ZnCd3Ge2Pb2As8 (C2)

This crystal was built from Zn2GeSiAs4 (I-42m) by replacing Si by Pb, then replacing 75% of the Zn by Cd in an ordered pattern.

Method
VASP relaxed the cell in r2SCAN, with PBE PAW potentials (Zn, Ge_d, As, Cd, Pb_d), a 500 eV cutoff, Gaussian smearing of 0.1 eV. That geometry also served for the hybrid HSE06 (VASP). A copy was also relaxed with PBEsol (GPAW).

Computing times, on virtual CPUs of a shared AMD EPYC server
Method | k-points | One run
r2SCAN (VASP) | 5×5×4 | not given
PBEsol (GPAW) | 5×5×4 | 2.5 min on 8 CPUs
HSE06 (VASP) | 6×6×4 | not given
One run is the wall time to compute the 16-atom cell from scratch, at fixed geometry with those k-points, plus any analysis of its bands, orbitals and charges, which differs between methods. HSE06 (VASP) takes its exact exchange from every second k-point along each axis.

HSE06 tends to make a metal's bands too wide and its moments too large, so a GGA is often nearer to measurement. The density of states is a broadened average over interpolated bands, and can be 20% or more from the value at the Fermi level itself.

Structure
data_ZnCd3Ge2Pb2As8
_symmetry_space_group_name_H-M 'C2'
_symmetry_Int_Tables_number 5
_cell_length_a 8.459
_cell_length_b 11.984
_cell_length_c 8.466
_cell_angle_alpha 90
_cell_angle_beta 90.01
_cell_angle_gamma 90
loop_
_atom_site_label
_atom_site_fract_x
_atom_site_fract_y
_atom_site_fract_z
Pb1 0.2511 0.25 0.7472
Cd1 0 0.4958 0
Cd2 0 0.0044 0.5
Zn1 0 0.4985 0.5
Cd3 0 0.0011 0
Ge1 0.2513 0.2498 0.2549
As1 0.2506 0.1276 0.023
As2 0.2627 0.1183 0.4789
As3 0.022 0.3787 0.2634
As4 0.4777 0.3756 0.2514

Stability
At 0 K, the machine-learned potential PET-MAD-S 1.6 finds no imaginary vibration at the zone centre. Its r2SCAN energy of mixing from Zn2GePbAs4 and Cd2GePbAs4 in the I-42m structure is +4 meV/atom.

Properties
Formation energy (eV/atom): r2SCAN gives −0.103, PBEsol gives 0.008
Volume per atom (Å³): r2SCAN gives 26.82, PBEsol gives 26.37
Density of states within 0.4 eV of E_F (states/eV per atom): r2SCAN gives 0.18, HSE06 gives 0.11, PBEsol gives 0.20

It has no band gap in r2SCAN, and the states at the Fermi level are mainly As p. It has none in HSE06 either.